Computed properties of Ag2NaLiZn2Se4 (C222)

Ag2NaLiZn2Se4 was derived from KLiZnTe2 (I-4m2) by replacing 50% of the Li by Na in an ordered pattern, then replacing Te by Se, then replacing K by Ag.

How was it computed?
HSE06: hybrid DFT (our DFT code), gave the structure
r2SCAN: meta-GGA DFT (our DFT code), relaxed for itself

Computing times, on virtual CPUs of a shared AMD EPYC server
Method | k-points | One run
HSE06 (our DFT code) | 6×6×6 | 69 s on 12 CPUs
r2SCAN (our DFT code) | 6×6×6 | 3.6 min on 1 CPU
G0W0@PBEsol (VASP) | 2×3×3 | not given
evGW0@PBEsol (VASP) | 2×2×2 | not given
One run is the wall time to compute the 10-atom cell from scratch, at fixed geometry with those k-points, plus any analysis of its bands, orbitals and charges, which differs between methods.

An atom moved by 3.1 Å as the cell relaxed, so its bonds may not be those that it was built with. A machine-learned potential finds that this structure, once disturbed, distorts and gains at least 38 meV per atom.

Where are the atoms?
The crystal is orthorhombic (C222). Its primitive cell in fractional coordinates:
a, b, c = 6.33, 6.327, 8.113 Å; α, β, γ = 112.95°, 90°, 90°
Na 0.75 0 0.5
Li 0.25 0.5 0.5
Ag 0.4925 0 0
Ag 0.0075 0.5 0
Zn 0.75 0.5 0.5
Zn 0.25 0 0.5
Se 0.0158 0.3509 0.6698
Se 0.4842 0.8189 0.6698
Se 0.4842 0.1811 0.3302
Se 0.0158 0.6491 0.3302

What does the calculation predict?
Band gap (eV): HSE06 gives 1.82, r2SCAN gives 1.25
Formation energy (eV/atom): HSE06 gives −0.651, r2SCAN gives −0.589
Volume per atom (Å³): HSE06 gives 29.92, r2SCAN gives 29.21
Harmonic-mean electron mass (m_e): r2SCAN gives 0.214

In HSE06 the gap is indirect. The self-consistent evGW0@PBEsol in the program VASP gives a band gap of 2.12 eV. vdW-DF2 typically makes a semiconductor's gap 1.0 eV too narrow. VdW-DF2 in the program VASP disagrees on the band gap, giving 0.31 eV. Local-orbital optB88-vdW in the program CP2K disagrees on the band gap, giving 0.63 eV.

What is known of its stability?
At 0 K, PBEsol in our DFT code finds it unstable, with imaginary vibration at the zone centre (down to 30i cm⁻¹).